Tetragonal FeAgCu2 from first principles

FeAgCu2 was derived from FePtCu2 (I-4m2) by replacing Pt by Ag.

Method
The geometry is from PBEsol (VASP, 500 eV cutoff) under symmetry constraints. Single-point runs followed with the hybrid HSE06 (our DFT code).

Computing times, on virtual CPUs of a shared AMD EPYC server
Method | k-points | One run
PBEsol (VASP) | 14×14×14 | not given
r2SCAN (our DFT code) | 14×14×14 | 1.7 min on 1 CPU
TASK (VASP) | 14×14×14 | not given
HSE06 (our DFT code) | 11×11×11 | 39 s on 16 CPUs
HSEsol (our DFT code) | 11×11×11 | 44 s on 16 CPUs
PBEsol+DMFT (w2dynamics) | 18×18×18 | not given
One run is the wall time to compute the 4-atom cell from scratch, at fixed geometry with those k-points, plus any analysis of its bands, orbitals and charges, which differs between methods. DMFT's k-points and times are for primitive cells, which can have fewer atoms, and one run covers its bands and all the iterations of its loop.

The anisotropy is the energy with the spins across an axis, as a mean over such directions, less that with them along it. Here that axis is the crystal's main axis of symmetry. It is the spin-orbit part alone, with no dipolar or shape energy, for a perfectly ordered crystal at 0 K, from the magnetic force theorem on a finer k-mesh than the one listed (in the first method, 23×23×23). In tests on 17 metals, PBEsol gave the measured sign for 16, but came within a factor of two for only 10. HSE06 tends to make a metal's bands too wide and its moments too large, so a GGA is often nearer to measurement. Bulk FeAgCu2 was computed with parallel spins. At its relaxed geometry under PBEsol, the lower of two antiparallel starts ends about 65 meV per magnetic atom higher, and no other order was tried.

Structure
{"space_group": "I-4m2 (No. 119)", "abc_angstrom": [3.752, 3.752, 7.304], "angles": [90, 90, 90], "sites": [["Fe", "2a", 0, 0, 0], ["Cu", "2b", 0, 0, 0.5], ["Cu", "2c", 0, 0.5, 0.25], ["Ag", "2d", 0.5, 0, 0.25]]}

Properties
Formation energy (eV/atom): PBEsol gives 0.286
Spin moment per atom (μB): PBEsol gives 0.71, HSE06 gives 0.85
Volume per atom (Å³): PBEsol gives 12.85
Magnetocrystalline anisotropy (positive for an easy axis), in meV/atom: PBEsol gives 0.130

It has no band gap in PBEsol, and the states at the Fermi level are mainly Fe d. It has none in HSE06 or HSEsol either. Dynamical mean-field theory (PBEsol+DMFT in w2dynamics; U = 6.6 eV and J = 0.82 eV on Fe d) describes the paramagnet at 600 K. Such results depend on U and J. The paramagnet is a metal whose carriers scatter strongly off the large moments of Fe, so no mass enhancement is given. It has unscreened d moments of up to 2.6 μB.

Stability
At 0 K, PBEsol in our DFT code finds no imaginary vibration at the zone centre. In PBEsol it is unstable against its elements.